Cubic AuBiTe from first principles

The starting structure is a calculated one from the Alexandria database (agm002190358).

Method
Structure relaxed by r2SCAN in our DFT code. Relaxed separately: PBEsol (our DFT code) and the machine-learned potential PET-OMat-S.

Computing times, on virtual CPUs of a shared Intel Xeon server
Method | k-points | One run
r2SCAN (our DFT code) | 5×5×5 | 3.8 min on 1 CPU
r2SCAN (VASP) | 5×5×5 | not given
PBEsol (our DFT code) | 5×5×5 | 1.9 min on 1 CPU
r2SCAN+D3(BJ)-ATM+SOC (our DFT code) | 5×5×5 | 3.8 min on 2 CPUs
HSE06 (our DFT code) | 5×5×5 | 3.1 min on 12 CPUs
HSE12s (our DFT code) | 5×5×5 | 5.7 min on 12 CPUs
PET-OMat-S | n/a | under 1 s on 1 CPU
One run is the wall time to compute the 12-atom cell from scratch, at fixed geometry with those k-points, plus any analysis of its bands, orbitals and charges, which differs between methods.

The density of states is a broadened average over interpolated bands, and can be 20% or more from the value at the Fermi level itself.

Structure
data_AuBiTe
_symmetry_space_group_name_H-M 'P213'
_symmetry_Int_Tables_number 198
_cell_length_a 6.965
_cell_length_b 6.965
_cell_length_c 6.965
_cell_angle_alpha 90
_cell_angle_beta 90
_cell_angle_gamma 90
loop_
_atom_site_label
_atom_site_fract_x
_atom_site_fract_y
_atom_site_fract_z
Te1 0.1203 0.8797 0.3797
Au1 0.0008 0.0008 0.0008
Bi1 0.3731 0.3731 0.3731

Properties
Property | r2SCAN | PBEsol | PET-OMat-S
Formation energy (eV/atom) | −0.082 | −0.093 | −0.076
Volume per atom (Å³) | 28.16 | 27.13 | 28.72
Bulk modulus (GPa) | n/a | 72 | 54
Density of states within 0.4 eV of E_F (states/eV per atom) | 0.42 | 0.41 | n/a
Shear modulus (GPa) | n/a | 14 | 8
Debye temperature from elasticity (K) | n/a | 127 | 97
Highest phonon at Γ (cm⁻¹) | n/a | 130 | 115

It has no band gap in r2SCAN. It has none in HSE06 or HSE12s either.

Stability
At 0 K, PBEsol finds no imaginary vibration at the zone centre.